Crystal record: In2B5P7 (R3m)

This crystal was built from In2Ga5P7 (R3m; itself made from GaP by substitution) by replacing Ga by B.

Structure relaxed by PBEsol in the program VASP. Relaxed separately: the machine-learned potential PET-OMAD-S.

Computing times, on virtual CPUs of a shared server
Method | k-points | One run
PBEsol (VASP) | 10×10×10 | 2.9 min on 6 CPUs
PET-OMAD-S | n/a | under 1 s on 1 CPU
One run is the wall time to compute the 14-atom cell from scratch, at fixed geometry with those k-points, plus any analysis of its bands, orbitals and charges, which differs between methods.

An atom moved by 1.5 Å as the cell relaxed, so its bonds may not be those that it was built with. The cell's proportions changed by 32% as it relaxed. A machine-learned potential finds that this structure, once disturbed, distorts and gains at least 139 meV per atom. The density of states is a broadened average over interpolated bands, and can be 20% or more from the value at the Fermi level itself. The formation energy's elemental references include orthorhombic P.

Method | Formation energy (eV/atom) | Volume per atom (Å³) | Density of states within 0.4 eV of E_F (states/eV per atom)
PBEsol | −0.125 | 14.60 | 0.21
PET-OMAD-S | −0.116 | 14.69 | n/a

It has no band gap in PBEsol. The tight-binding model GFN1-xTB has no result, as it relaxes the crystal to another structure.

At 0 K, PET-OMAD-S finds it unstable, with imaginary vibration at the zone centre (down to 32i cm⁻¹).

data_In2B5P7
_symmetry_space_group_name_H-M 'R3m'
_symmetry_Int_Tables_number 160
_cell_length_a 3.146
_cell_length_b 3.146
_cell_length_c 71.534
_cell_angle_alpha 90
_cell_angle_beta 90
_cell_angle_gamma 120
loop_
_atom_site_label
_atom_site_fract_x
_atom_site_fract_y
_atom_site_fract_z
P1 0 0 0.0991
P2 0 0 0.8021
P3 0 0 0.5437
P4 0 0 0.2465
P5 0 0 0.9893
P6 0 0 0.6925
P7 0 0 0.3958
B1 0 0 0.0165
B2 0 0 0.7199
B3 0 0 0.4232
B4 0 0 0.1265
B5 0 0 0.5709
In1 0 0 0.8396
In2 0 0 0.2843